Relaxed structures: Cu2O

In Cu2O, every Cu atom was replaced by Li, Na, Ag or In. Each began in the structure of Cu2O, and the atoms and the lattice relaxed within its symmetry.

Cu2O (Pn-3m), relaxed in RPBE (GPAW):
{"group": "Pn-3m", "origin": 2, "cell": {"a": 4.378}, "sites": [["Cu", "4c", 0, 0, 0.5], ["O", "2a", 0.25, 0.25, 0.25]]}

Cu2O (Pn-3m), relaxed in r2SCAN+D4 (VASP):
{"group": "Pn-3m", "origin": 2, "cell": {"a": 4.241}, "sites": [["Cu", "4c", 0, 0, 0.5], ["O", "2a", 0.25, 0.25, 0.25]]}

Cu2O (Pn-3m), relaxed in revPBE (SIESTA):
{"group": "Pn-3m", "origin": 2, "cell": {"a": 4.333}, "sites": [["Cu", "4c", 0, 0, 0.5], ["O", "2a", 0.25, 0.25, 0.25]]}

Li2O (Pn-3m), unstable to distortion according to a learned potential, relaxed in RPBE (GPAW):
{"group": "Pn-3m", "origin": 2, "cell": {"a": 4.277}, "sites": [["Li", "4c", 0, 0, 0.5], ["O", "2a", 0.25, 0.25, 0.25]]}

Li2O (Pn-3m), unstable to distortion according to a learned potential, relaxed in revPBE (SIESTA):
{"group": "Pn-3m", "origin": 2, "cell": {"a": 4.236}, "sites": [["Li", "4c", 0, 0, 0.5], ["O", "2a", 0.25, 0.25, 0.25]]}

Na2O (Pn-3m), unstable to distortion according to a learned potential, relaxed in RPBE (GPAW):
{"group": "Pn-3m", "origin": 2, "cell": {"a": 5.13}, "sites": [["Na", "4c", 0, 0, 0.5], ["O", "2a", 0.25, 0.25, 0.25]]}

Na2O (Pn-3m), unstable to distortion according to a learned potential, relaxed in revPBE (SIESTA):
{"group": "Pn-3m", "origin": 2, "cell": {"a": 5.103}, "sites": [["Na", "4c", 0, 0, 0.5], ["O", "2a", 0.25, 0.25, 0.25]]}

Ag2O (Pn-3m), relaxed in RPBE (GPAW):
{"group": "Pn-3m", "origin": 2, "cell": {"a": 4.896}, "sites": [["Ag", "4c", 0, 0, 0.5], ["O", "2a", 0.25, 0.25, 0.25]]}

Ag2O (Pn-3m), relaxed in revPBE (SIESTA):
{"group": "Pn-3m", "origin": 2, "cell": {"a": 4.856}, "sites": [["Ag", "4c", 0, 0, 0.5], ["O", "2a", 0.25, 0.25, 0.25]]}

In2O (Pn-3m), unstable to distortion according to a learned potential, relaxed in RPBE (GPAW):
{"group": "Pn-3m", "origin": 2, "cell": {"a": 5.19}, "sites": [["In", "4c", 0, 0, 0.5], ["O", "2a", 0.25, 0.25, 0.25]]}

In2O (Pn-3m), unstable to distortion according to a learned potential, relaxed in r2SCAN+D4 (VASP):
{"group": "Pn-3m", "origin": 2, "cell": {"a": 5.015}, "sites": [["In", "4c", 0, 0, 0.5], ["O", "2a", 0.25, 0.25, 0.25]]}

In2O (Pn-3m), unstable to distortion according to a learned potential, relaxed in revPBE (SIESTA):
{"group": "Pn-3m", "origin": 2, "cell": {"a": 5.208}, "sites": [["In", "4c", 0, 0, 0.5], ["O", "2a", 0.25, 0.25, 0.25]]}
